Crystal record: LiCuHf4S8 (F-43m)

LiCuHf4S8 was modelled from LiTi2S4 (Fd-3m) by replacing 50% of the Li by Cu in an ordered pattern, then replacing Ti by Hf.

Method
We optimised the atoms and lattice with plane-wave PBE in GPAW, keeping the symmetry. For comparison we relaxed it with the machine-learned potential SevenNet-l3i5 and PBEsol (our DFT code).

Computing times, on virtual CPUs of a shared Intel Xeon (Granite Rapids) server
Method | k-points | One run
PBE (GPAW) | 5×5×5 | not given
PBEsol (our DFT code) | 5×5×5 | 21 s on 1 CPU
r2SCAN (our DFT code) | 5×5×5 | 69 s on 1 CPU
HSEsol (our DFT code) | 3×3×3 | 1.7 min on 4 CPUs
SevenNet-l3i5 | n/a | under 1 s on 1 CPU
One run is the wall time to compute the 14-atom cell from scratch, at fixed geometry with those k-points, plus any analysis of its bands, orbitals and charges, which differs between methods.

The density of states is a broadened average over interpolated bands, and can be 20% or more from the value at the Fermi level itself. The formation energy's elemental references include the S8 molecule.

Properties
Property | PBE | SevenNet-l3i5 | PBEsol
Formation energy (eV/atom) | −1.442 | −1.439 | −1.482
Volume per atom (Å³) | 20.42 | 20.25 | 19.49
Bulk modulus (GPa) | n/a | 77 | n/a
Density of states within 0.4 eV of E_F (states/eV per atom) | 0.36 | n/a | 0.34

It has no band gap in PBE, and the states at the Fermi level are mainly Hf d.

Stability
At 0 K, SevenNet-l3i5 finds no imaginary vibration at the zone centre.

Structure
data_LiCuHf4S8
_symmetry_space_group_name_H-M 'F-43m'
_symmetry_Int_Tables_number 216
_cell_length_a 10.458
_cell_length_b 10.458
_cell_length_c 10.458
_cell_angle_alpha 90
_cell_angle_beta 90
_cell_angle_gamma 90
loop_
_atom_site_label
_atom_site_fract_x
_atom_site_fract_y
_atom_site_fract_z
Cu1 0.25 0.25 0.75
Li1 0 0 0
S1 0.1305 0.1305 0.1305
S2 0.1224 0.1224 0.6224
Hf1 0.124 0.124 0.376